Relaxed structures: In3Al3P3Sb2As

The Sb and As atoms of In3Al3P3Sb2As were arranged in different patterns on the sites that they share. All patterns used one cell of 24 atoms with 6 of these sites, and the atoms and the lattice relaxed.

In3Al3P3Sb2As (Pmm2), relaxed in r2SCAN:
{"group": "Pmm2", "cell": {"a": 4.171, "b": 12.807, "c": 5.857}, "sites": [["Al", "1a", 0, 0, 0.0101], ["Al", "2h", 0.5, 0.1387, 0.5155], ["As", "1b", 0, 0.5, 0.7664], ["In", "1d", 0.5, 0.5, 0.5025], ["In", "2g", 0, 0.3142, 0.9664], ["P", "1c", 0.5, 0, 0.2402], ["P", "2g", 0, 0.1412, 0.7375], ["Sb", "2h", 0.5, 0.3114, 0.271]]}

In3Al3P3Sb2As (Aem2), relaxed in PBE:
{"group": "Aem2", "cell": {"a": 12.945, "b": 8.401, "c": 11.752}, "sites": [["Al", "4a", 0, 0, 0.497], ["Al", "4c", 0.138, 0.25, 0.7419], ["Al", "4c", 0.1422, 0.25, 0.2461], ["As", "4c", 0.3007, 0.25, 0.3653], ["In", "4c", 0.4841, 0.25, 0.2644], ["In", "8d", 0.3028, 0.0085, 0.5074], ["P", "4c", 0.0006, 0.25, 0.3812], ["P", "8d", 0.1394, 0.0004, 0.1332], ["Sb", "4b", 0.5, 0, 0.1125], ["Sb", "4c", 0.314, 0.25, 0.8605]]}

In3Al3P3Sb2As (P1), relaxed in PBE:
24
Lattice="-4.1994 0.0031 -5.8917 4.1999 0.0016 -5.892 0.0024 -12.9411 0.0051" pbc="T T T"
Al 0.004 -0.014 -11.744
Al -2.097 -11.163 -8.754
Al -2.098 -1.872 -8.792
Al 2.101 -11.187 -8.744
Al 2.096 -1.782 -8.731
P 0.003 -11.182 -7.456
P -0.002 -1.813 -7.456
Sb 0.002 -6.443 -7.209
In 0.014 -9.026 -6.056
In 0.087 -3.911 -5.955
Al -0.006 -0.023 -5.842
P -2.1 -0.02 -4.49
P 2.099 -0.034 -4.487
Sb -2.109 -8.962 -4.292
Sb 2.112 -8.869 -4.254
Sb -2.11 -4.001 -4.282
As 2.112 -3.947 -4.287
In -2.017 -6.484 -3.007
In 2.025 -6.297 -3.029
P 0.001 -11.131 -1.551
P 0 -1.85 -1.556
As 0.004 -6.432 -1.361
In -0.008 -8.877 -0.221
In -0.084 -4.041 -0.121

In3Al3P3Sb2As (Amm2), relaxed in PBE:
{"group": "Amm2", "cell": {"a": 12.956, "b": 8.4, "c": 11.761}, "sites": [["Al", "4c", 0.1357, 0, 0.9908], ["Al", "4c", 0.1445, 0, 0.4969], ["Al", "4d", 0, 0.2488, 0.2468], ["As", "4c", 0.3083, 0, 0.6118], ["In", "2b", 0.5, 0, 0.0137], ["In", "2b", 0.5, 0, 0.5162], ["In", "8f", 0.3027, 0.2382, 0.7575], ["P", "2a", 0, 0, 0.1313], ["P", "2a", 0, 0, 0.6308], ["P", "8f", 0.1393, 0.2499, 0.3831], ["Sb", "4c", 0.3057, 0, 0.1146], ["Sb", "4e", 0.5, 0.2493, 0.8619]]}
